Relaxed structures: Mo3Ru3P2

In Mo3Ru3P2, every Mo atom was replaced by Cr, Ta or W. Each began in the structure of Mo3Ru3P2, and the atoms and the lattice relaxed within its symmetry.

Cr3Ru3P2 (Pm), relaxed in LDA (SIESTA):
{"group": "Pm", "cell": {"a": 4.807, "b": 2.794, "c": 7.276, "beta": 90.5}, "sites": [["Cr", "1a", 0.6489, 0, 0.2647], ["Cr", "1b", 0.1704, 0.5, 0.2749], ["Cr", "1b", 0.5008, 0.5, 0.0181], ["P", "1a", 0.9934, 0, 0.4905], ["P", "1b", 0.5043, 0.5, 0.4939], ["Ru", "1a", 0.0136, 0, 0.0117], ["Ru", "1a", 0.666, 0, 0.7263], ["Ru", "1b", 0.1693, 0.5, 0.7199]]}

Ta3Ru3P2 (Pm), relaxed in LDA (SIESTA):
{"group": "Pm", "cell": {"a": 4.617, "b": 3.421, "c": 7.44, "beta": 93.68}, "sites": [["P", "1a", 0.0325, 0, 0.5226], ["P", "1b", 0.5122, 0.5, 0.5176], ["Ru", "1a", 0.051, 0, 0.0064], ["Ru", "1a", 0.6605, 0, 0.7122], ["Ru", "1b", 0.1521, 0.5, 0.7136], ["Ta", "1a", 0.594, 0, 0.2853], ["Ta", "1b", 0.093, 0.5, 0.2688], ["Ta", "1b", 0.5714, 0.5, 0.9736]]}

W3Ru3P2 (Pm), relaxed in LDA (SIESTA):
{"group": "Pm", "cell": {"a": 5.042, "b": 2.947, "c": 7.519, "beta": 90.53}, "sites": [["P", "1a", 0.0015, 0, 0.5077], ["P", "1b", 0.4994, 0.5, 0.5077], ["Ru", "1a", 0.0086, 0, 0.9983], ["Ru", "1a", 0.6677, 0, 0.7166], ["Ru", "1b", 0.1682, 0.5, 0.7161], ["W", "1a", 0.6597, 0, 0.28], ["W", "1b", 0.1616, 0.5, 0.2755], ["W", "1b", 0.5, 0.5, 0.998]]}

Cr3Ru3P2 (Pm), held on the lattice of Mo3Ru3P2, spin-polarized, relaxed in PBEsol (GPAW) (doubtful):
{"group": "Pm", "cell": {"a": 5.056, "b": 2.961, "c": 7.499, "beta": 90.55}, "sites": [["Cr", "1a", 0.6504, 0, 0.2724], ["Cr", "1b", 0.151, 0.5, 0.2822], ["Cr", "1b", 0.5241, 0.5, 0.008], ["P", "1a", 0.9977, 0, 0.4975], ["P", "1b", 0.496, 0.5, 0.4966], ["Ru", "1a", 0.0108, 0, 0.0134], ["Ru", "1a", 0.6681, 0, 0.713], ["Ru", "1b", 0.1686, 0.5, 0.717]]}

Cr3Ru3P2 (Pm), held on the lattice of Mo3Ru3P2, spin-polarized, relaxed in LDA (SIESTA):
{"group": "Pm", "cell": {"a": 5.034, "b": 2.945, "c": 7.487, "beta": 90.5}, "sites": [["Cr", "1a", 0.642, 0, 0.2656], ["Cr", "1b", 0.1765, 0.5, 0.2757], ["Cr", "1b", 0.4897, 0.5, 0.0282], ["P", "1a", 0.9953, 0, 0.4904], ["P", "1b", 0.5035, 0.5, 0.4987], ["Ru", "1a", 0.0229, 0, 0.011], ["Ru", "1a", 0.6708, 0, 0.7173], ["Ru", "1b", 0.166, 0.5, 0.7131]]}
